Crystal record: Zr3PtS8 (R-3m)

Zr3PtS8 was derived from Sn3PtS8 (R-3m; itself made from SnS2 by substitution) by replacing Sn by Zr.

PBE: plane-wave DFT (VASP), gave the structure
HSE06: hybrid DFT (VASP), at the PBE geometry
PET-MAD-S 1.6: machine-learned potential, relaxed for itself
GLLB-SC: DFT with a model potential (GPAW), at the PBE geometry

Computing times, on virtual CPUs of a shared server
Method | k-points | One run
PBE (VASP) | 4×4×4 | not given
GLLB-SC (GPAW) | 4×4×4 | 3.2 min on 2 CPUs
HSE06 (VASP) | 2×2×2 | not given
PET-MAD-S 1.6 | n/a | under 1 s on 1 CPU
One run is the wall time to compute the 12-atom cell from scratch, at fixed geometry with those k-points, plus any analysis of its bands, orbitals and charges, which differs between methods.

Spin-orbit coupling is left out of the properties listed below, though the crystal holds Pt. The formation energy's elemental references include the S8 molecule.

Property | Method and value
Band gap (eV) | PBE gives 0.47, HSE06 gives 1.25, GLLB-SC gives 1.02
Formation energy (eV/atom) | PBE gives −1.164, PET-MAD-S 1.6 gives −1.407
Volume per atom (Å³) | PBE gives 22.75, PET-MAD-S 1.6 gives 22.89
Bulk modulus (GPa) | PBE gives 38, PET-MAD-S 1.6 gives 42
Harmonic-mean electron mass (m_e) | PBE gives 0.450, GLLB-SC gives 0.443
Harmonic-mean hole mass (m_e) | PBE gives 0.67, GLLB-SC gives 0.71
Shear modulus (GPa) | PBE gives 22, PET-MAD-S 1.6 gives 25
Debye temperature from elasticity (K) | PBE gives 263, PET-MAD-S 1.6 gives 276

In PBE the gap is indirect; the valence edge is mainly S p; the conduction edge is mainly Pt d and S p.

At 0 K, PBE finds it unstable, with imaginary vibration at the zone centre (down to 106i cm⁻¹).

The crystal is trigonal, R-3m (No. 166, hexagonal axes), with a = 7.409 Å, c = 17.228 Å. Its sites are S 18h (0.1589, 0.3178, 0.0787), 6c (0, 0, 0.2490); Zr 9d (0, 1/2, 1/2); Pt 3a (0, 0, 0). Zr has 6 S at 2.57 to 2.58 Å; Pt has 6 S at 2.45 Å.